Relaxed structures: Cu2SiSeTe2

Films of Cu2SiSeTe2 were cut with (100) or (110) faces. Each has the bulk's composition, and bare surfaces. Indices refer to the conventional cell of the ordered crystal (Cmc21). The in-plane lattice was held at the bulk's, and all atoms relaxed.

Cu2SiSeTe2 (Cmc21), relaxed in HSE06 (VASP):
{"group": "Cmc2_1", "cell": {"a": 12.422, "b": 7.071, "c": 6.677}, "sites": [["Cu", "8b", 0.1549, 0.1732, 0.0006], ["Se", "4a", 0, 0.3455, 0.1389], ["Si", "4a", 0, 0.346, 0.5054], ["Te", "8b", 0.1636, 0.1762, 0.6166]]}

The (100) surface of Cu2SiSeTe2 (Cmc21), 12.2 Å film, relaxed in r2SCAN (VASP):
24
Lattice="6.6934 0 0 0 7.0239 0 0 0 23.201" pbc="T T F"
Te 2.554 2.206 6.399
Te 5.901 4.818 6.399
Cu 0.223 2.649 7.235
Cu 3.569 4.375 7.235
Si 3.246 1.115 8.508
Si 6.593 5.909 8.508
Se 5.713 1.087 8.554
Se 2.366 5.937 8.554
Cu 6.655 2.29 10.422
Cu 3.309 4.734 10.422
Te 2.501 2.307 10.574
Te 5.848 4.717 10.574
Te 5.848 1.205 12.627
Te 2.501 5.819 12.627
Cu 3.309 1.222 12.779
Cu 6.655 5.802 12.779
Se 2.366 2.425 14.647
Se 5.713 4.599 14.647
Si 6.593 2.397 14.693
Si 3.246 4.627 14.693
Cu 3.569 0.863 15.966
Cu 0.223 6.161 15.966
Te 5.901 1.306 16.802
Te 2.554 5.718 16.802

The (100) surface of Cu2SiSeTe2 (Cmc21), 12.2 Å film, relaxed in PBEsol (VASP):
24
Lattice="6.6479 0 0 0 6.9693 0 0 0 23.201" pbc="T T F"
Te 2.527 2.212 6.456
Te 5.851 4.757 6.456
Cu 0.257 2.673 7.383
Cu 3.581 4.296 7.383
Si 3.218 1.126 8.561
Se 5.666 1.077 8.573
Si 6.542 5.843 8.561
Se 2.342 5.893 8.573
Cu 6.611 2.261 10.404
Cu 3.287 4.708 10.404
Te 2.472 2.316 10.628
Te 5.796 4.653 10.628
Te 5.796 1.168 12.573
Te 2.472 5.801 12.573
Cu 3.287 1.223 12.797
Cu 6.611 5.746 12.797
Se 2.342 2.408 14.628
Si 6.542 2.358 14.64
Si 3.218 4.611 14.64
Se 5.666 4.561 14.628
Cu 3.581 0.812 15.818
Cu 0.257 6.158 15.818
Te 5.851 1.273 16.745
Te 2.527 5.697 16.745

The (100) surface of Cu2SiSeTe2 (Cmc21), 12.2 Å film, relaxed in HSE06 (VASP):
24
Lattice="6.6763 0 0 0 7.0721 0 0 0 23.201" pbc="T T F"
Te 2.572 2.19 6.365
Te 5.91 4.882 6.365
Cu 0.197 2.641 7.142
Cu 3.535 4.431 7.142
Si 3.234 1.113 8.475
Se 5.683 1.069 8.538
Se 2.345 6.003 8.538
Si 6.572 5.959 8.475
Cu 6.636 2.309 10.425
Cu 3.297 4.763 10.425
Te 2.518 2.299 10.532
Te 5.856 4.773 10.532
Te 5.856 1.237 12.669
Te 2.518 5.835 12.669
Cu 3.297 1.227 12.776
Cu 6.636 5.845 12.776
Si 6.572 2.423 14.726
Se 2.345 2.467 14.663
Si 3.234 4.649 14.726
Se 5.683 4.605 14.663
Cu 3.535 0.895 16.059
Cu 0.197 6.177 16.059
Te 5.91 1.346 16.836
Te 2.572 5.726 16.836

The (110) surface of Cu2SiSeTe2 (Cmc21), 12.1 Å film, relaxed in r2SCAN (VASP):
24
Lattice="6.6934 0 0 0 7.0941 0 0 0 23.2338" pbc="T T F"
Te 2.486 4.491 6.275
Se 5.629 2.183 6.677
Cu 0.251 4.004 7.234
Si 3.677 2.784 7.61
Te 2.408 0.774 8.354
Cu 3.372 5.318 8.526
Cu 6.642 1.238 8.617
Te 5.863 5.822 8.66
Cu 3.368 2.35 10.138
Se 2.337 4.602 10.65
Si 6.59 4.641 10.72
Te 5.854 2.253 10.831
Te 2.508 1.065 12.403
Si 3.243 5.771 12.514
Se 5.684 5.81 12.584
Cu 0.021 0.968 13.095
Cu 3.295 2.08 14.616
Te 2.516 4.59 14.574
Cu 0.026 5.094 14.707
Te 5.755 2.544 14.88
Si 0.331 0.534 15.623
Cu 3.598 6.408 16
Se 2.282 1.135 16.557
Te 5.833 5.921 16.959

The (110) surface of Cu2SiSeTe2 (Cmc21), 12.1 Å film, relaxed in PBEsol (VASP):
24
Lattice="6.6479 0 0 0 7.0456 0 0 0 23.2338" pbc="T T F"
Te 2.459 4.49 6.354
Se 5.583 2.171 6.712
Cu 0.272 3.928 7.345
Si 3.672 2.818 7.735
Te 2.392 0.754 8.378
Cu 6.605 1.256 8.635
Cu 3.351 5.328 8.59
Te 5.824 5.806 8.659
Cu 3.327 2.338 10.178
Se 2.326 4.553 10.644
Si 6.54 4.609 10.718
Te 5.798 2.21 10.844
Te 2.474 1.085 12.39
Si 3.216 5.732 12.516
Se 5.65 5.788 12.59
Cu 0.003 0.957 13.056
Cu 3.281 2.039 14.599
Te 2.5 4.535 14.574
Cu 0.027 5.013 14.644
Te 5.716 2.541 14.856
Si 0.348 0.477 15.499
Cu 3.596 6.412 15.888
Se 2.259 1.125 16.522
Te 5.783 5.851 16.88
